Crystal record: Cd2InN (R-3m)

This crystal was derived from Mg2InN (R-3m) by replacing Mg by Cd.

Our DFT code relaxed the cell in r2SCAN, with our DFT code's soft PAW datasets, plane waves to 500 eV, Gaussian smearing of 0.1 eV. A copy was also relaxed with the hybrid HSE06 (our DFT code).

Computing times, on virtual CPUs of a shared AMD EPYC server
Method | k-points | One run
r2SCAN (our DFT code) | 13×13×13 | 61 s on 1 CPU
OFR2 (VASP) | 13×13×13 | not given
r2SCAN+SOC (our DFT code) | 13×13×13 | 72 s on 2 CPUs
HSE03 (our DFT code) | 11×11×11 | 34 s on 12 CPUs
HSE06 (our DFT code) | 11×11×11 | 42 s on 8 CPUs
One run is the wall time to compute the 4-atom cell from scratch, at fixed geometry with those k-points, plus any analysis of its bands, orbitals and charges, which differs between methods.

The plasma energy is the unscreened one, from the bands' slopes on the Fermi surface, which was sampled on a fine grid of its own, and not on the k-mesh. It is not the plasmon's energy, which is shifted by transitions between bands. Among metals that have been measured, Drude fits to optical data mostly come within 10% of such values for simple and noble metals. They are up to about 40% lower for transition metals and their compounds, and lower still for strongly correlated ones. The mean over directions is a root mean square. The resistivity is only the part that phonons cause in a perfect, ordered crystal, by the Boltzmann equation with harmonic phonons and no thermal expansion. In tests, half of 74 compounds measured 1.1 to 2 times r2SCAN's value, or 1.2 to 2.1 times PBEsol's, in part from their defects. A quarter measured more, carbides often several times as much, and a few about a third less than was computed. The mean over directions is the inverse of the mean conductivity, and is near a polycrystal's value. HSE06 tends to make a metal's bands too wide and its moments too large, so a GGA is often nearer to measurement.

The crystal is trigonal (R-3m). Its primitive cell in POSCAR format:
Cd2InN
1.0
-3.4307 0 0
1.7153 -2.971 0
1.7153 0.9903 7.3715
N Cd In
1 2 1
Direct
0 0.5 0.5
0.4449 0.2224 0.6673
0.5551 0.7776 0.3327
0 0 0

Formation energy (eV/atom): r2SCAN gives 0.335, HSE06 gives 0.459
Volume per atom (Å³): r2SCAN gives 18.78, HSE06 gives 19.05
Resistivity from phonons at 300 K (mean over directions), in μΩ cm: r2SCAN gives 42.7
Drude plasma energy (mean over directions), in eV: r2SCAN gives 4.88

It has no band gap in r2SCAN, and the states at the Fermi level are mainly N p and In p. It has none in HSE03 or HSE06 either.

At 0 K, r2SCAN finds no imaginary vibration in a supercell of 500 atoms. In r2SCAN it is unstable against its elements.